Orthorhombic KLiMnO3 from first principles

The starting structure is that of KNaTiO3 (C2/c), with Ti replaced by Mn, and Na replaced by Li.

Method
VASP relaxed the atoms and the lattice in PBE+U, with PBE PAW potentials (Li_sv, O, K_sv, Mn_pv), a 520 eV cutoff, Gaussian smearing of 0.05 eV, U = 3.9 eV on Mn d and 4×4×3 k-points along the computed cell's own vectors. r2SCAN was run once at that geometry, with no U, from the same starting spins. The spins are collinear and spin–orbit coupling is left out, so no moment has an orbital part. An atom's moment is the part within a sphere round it, so the atoms' moments needn't add up to the cell's. In a test, such moments on V to Ni lay typically 0.2 to 0.4 μB from measured ordered moments. In a test, a search of spin orders like the one below ended with antiparallel spins for three in four known antiferromagnets, and with parallel ones for seven in eight ferromagnets.

Computing times, on virtual CPUs of a shared Intel Xeon server
Method | k-points | Work | Runs | Total CPU time
PBE+U (VASP) | 4×4×3 | 1 cell of 24 atoms, relaxed | 9 | 4.5 h
r2SCAN (VASP) | 4×4×3 | 1 cell of 24 atoms, fixed geometry | 1 | 1.7 h
A total includes any relaxation, mostly from another method's geometry, and further runs for band edges, spin states, other properties or references, whose cells and meshes can differ.

The PBE+U formation energy is against the pure elements, each relaxed by the same method but with no U on Mn. It includes the fitted corrections of Wang et al. (2021) that the Materials Project uses: −0.687 eV for each O and −1.668 eV for each Mn. In a test on known compounds, such values lay typically 0.05 eV per atom from measured enthalpies, and over 0.18 in one case of ten. It doesn't show whether the crystal is stable against other compounds.

Results
Property | Method and value
Net spin moment of the 24-atom cell | PBE+U gives 0.00 μB, r2SCAN gives 0.00 μB
Formation energy | PBE+U gives −1.944 eV/atom
Volume | PBE+U gives 12.45 Å³ per atom

In PBE+U the state given has antiparallel spins that cancel, and a gap at the computed k-points. Its spins started with sizes of 5 μB on Mn. The cell was doubled to hold this order. The crystal was first relaxed from a start with parallel spins, and two other patterns of signs were then tried at that geometry. The lower lay 2 meV per atom of Mn below the first state, so it was relaxed in its turn and is the one given. The first had parallel spins, with a net moment of 12.00 μB for this cell. So small a difference leaves the true order open. The relaxation kept the symmetry of the atoms and their starting spins. Any distortions of under 0.02 Å were then averaged out. The crystal started in the space group C2/c and ended in Cmcm. That change may belong to this one state at 0 K, and need not be seen in a sample.

Structure
The crystal is orthorhombic (Cmcm). Its 24-atom cell in extended XYZ format, in Å:
24
Lattice="-0.3418 0 5.4009 2.7425 -5.0227 0.1736 8.2276 5.0227 0.5207" pbc="T T T"
Li 2.657 -0.784 1.524
Li 2.486 0.784 4.224
Li 8.142 -0.784 1.871
Li 7.971 0.784 4.571
O 1.106 0 2.781
O 1.277 0 0.081
O 4.208 0 0.266
O 4.037 0 2.967
O 2.657 -2.797 1.524
O 5.229 -2.226 4.398
O 6.591 0 3.128
O 6.762 0 0.428
O 9.693 0 0.613
O 9.522 0 3.314
O 5.4 2.226 1.697
O 7.971 2.797 4.571
K 5.4 -2.751 1.697
K 2.486 -2.272 4.224
K 8.142 2.272 1.871
K 5.229 2.751 4.398
Mn 5.229 -0.455 4.398
Mn 2.657 -4.567 1.524
Mn 7.971 4.567 4.571
Mn 5.4 0.455 1.697

Spin moments in μB, in the same order of atoms:
PBE+U: 0.00 0.00 0.00 0.00 0.00 0.00 0.00 0.00 0.02 0.02 0.00 0.00 0.00 0.00 −0.02 −0.02 0.00 0.00 0.00 0.00 2.94 2.94 −2.94 −2.94
r2SCAN: 0.00 0.00 0.00 0.00 0.00 0.00 0.00 0.00 0.10 0.10 0.00 0.00 0.00 0.00 −0.10 −0.10 0.00 0.00 0.00 0.00 2.69 2.69 −2.69 −2.69